Relaxed structures: Pd3Sn

In Pd3Sn, every Sn atom was replaced by In or Bi. Each began in the structure of Pd3Sn, and the atoms and the lattice relaxed within its symmetry.

Pd3Sn (Pmmn), relaxed in r2SCAN+rVV10 (our DFT code):
{"group": "Pmmn", "origin": 2, "cell": {"a": 4.605, "b": 5.732, "c": 4.784}, "sites": [["Pd", "2a", 0.25, 0.25, 0.185], ["Pd", "4e", 0.25, 0.5004, 0.6847], ["Sn", "2b", 0.25, 0.75, 0.188]]}

Pd3Sn (Pmmn), relaxed in r2SCAN-L (VASP):
{"group": "Pmmn", "origin": 2, "cell": {"a": 4.664, "b": 5.798, "c": 4.838}, "sites": [["Pd", "2a", 0.25, 0.25, 0.1848], ["Pd", "4e", 0.25, 0.5004, 0.6848], ["Sn", "2b", 0.25, 0.75, 0.1884]]}

Pd3In (Pmmn), relaxed in r2SCAN-L (VASP):
{"group": "Pmmn", "origin": 2, "cell": {"a": 4.651, "b": 5.856, "c": 4.809}, "sites": [["In", "2b", 0.25, 0.75, 0.1807], ["Pd", "2a", 0.25, 0.25, 0.1849], ["Pd", "4e", 0.25, 0.5016, 0.6807]]}

Pd3Bi (Pmmn), relaxed in r2SCAN (our DFT code):
{"group": "Pmmn", "origin": 2, "cell": {"a": 4.746, "b": 5.792, "c": 5.028}, "sites": [["Bi", "2b", 0.25, 0.75, 0.1805], ["Pd", "2a", 0.25, 0.25, 0.1832], ["Pd", "4e", 0.25, 0.0004, 0.6723]]}

Pd3Bi (Pmmn), relaxed in PBEsol (our DFT code):
{"group": "Pmmn", "origin": 2, "cell": {"a": 4.692, "b": 5.749, "c": 4.998}, "sites": [["Bi", "2b", 0.25, 0.75, 0.1766], ["Pd", "2a", 0.25, 0.25, 0.184], ["Pd", "4e", 0.25, 0.0002, 0.6705]]}

Pd3Bi (Pmmn), relaxed in r2SCAN+rVV10 (our DFT code):
{"group": "Pmmn", "origin": 2, "cell": {"a": 4.716, "b": 5.761, "c": 5.004}, "sites": [["Bi", "2b", 0.25, 0.75, 0.1793], ["Pd", "2a", 0.25, 0.25, 0.1824], ["Pd", "4e", 0.25, 0.0004, 0.6717]]}

Pd3Bi (Pmmn), relaxed in r2SCAN-L (VASP):
{"group": "Pmmn", "origin": 2, "cell": {"a": 4.785, "b": 5.844, "c": 5.068}, "sites": [["Bi", "2b", 0.25, 0.75, 0.1796], ["Pd", "2a", 0.25, 0.25, 0.1843], ["Pd", "4e", 0.25, 0.0003, 0.6721]]}

Pd3Bi (Pmmn), relaxed in HSE06 (our DFT code):
{"group": "Pmmn", "origin": 2, "cell": {"a": 4.739, "b": 5.775, "c": 5.002}, "sites": [["Bi", "2b", 0.25, 0.75, 0.1856], ["Pd", "2a", 0.25, 0.25, 0.1784], ["Pd", "4e", 0.25, 0.0007, 0.6749]]}

Pd3Bi (Pmmn), held on the lattice of Pd3Sn, relaxed in r2SCAN (our DFT code):
{"group": "Pmmn", "origin": 2, "cell": {"a": 4.627, "b": 5.758, "c": 4.805}, "sites": [["Bi", "2b", 0.25, 0.75, 0.1822], ["Pd", "2a", 0.25, 0.25, 0.185], ["Pd", "4e", 0.25, 0.0005, 0.6772]]}

Pd3Bi (Pmmn), held on the lattice of Pd3Sn, relaxed in PBEsol (our DFT code):
{"group": "Pmmn", "origin": 2, "cell": {"a": 4.59, "b": 5.712, "c": 4.781}, "sites": [["Bi", "2b", 0.25, 0.75, 0.1792], ["Pd", "2a", 0.25, 0.25, 0.185], ["Pd", "4e", 0.25, 0.0004, 0.6753]]}

Pd3Bi (Pmmn), held on the lattice of Pd3Sn, relaxed in r2SCAN+rVV10 (our DFT code):
{"group": "Pmmn", "origin": 2, "cell": {"a": 4.605, "b": 5.732, "c": 4.784}, "sites": [["Bi", "2b", 0.25, 0.75, 0.182], ["Pd", "2a", 0.25, 0.25, 0.1848], ["Pd", "4e", 0.25, 0.0004, 0.6772]]}

Pd3Bi (Pmmn), held on the lattice of Pd3Sn, relaxed in r2SCAN-L (VASP):
{"group": "Pmmn", "origin": 2, "cell": {"a": 4.663, "b": 5.798, "c": 4.838}, "sites": [["Bi", "2b", 0.25, 0.75, 0.181], ["Pd", "2a", 0.25, 0.25, 0.1855], ["Pd", "4e", 0.25, 0.0005, 0.6762]]}

Pd3Bi (Pmmn), held on the lattice of Pd3Sn, relaxed in HSE06 (our DFT code):
{"group": "Pmmn", "origin": 2, "cell": {"a": 4.619, "b": 5.766, "c": 4.787}, "sites": [["Bi", "2b", 0.25, 0.75, 0.1862], ["Pd", "2a", 0.25, 0.25, 0.1832], ["Pd", "4e", 0.25, 0.0007, 0.68]]}
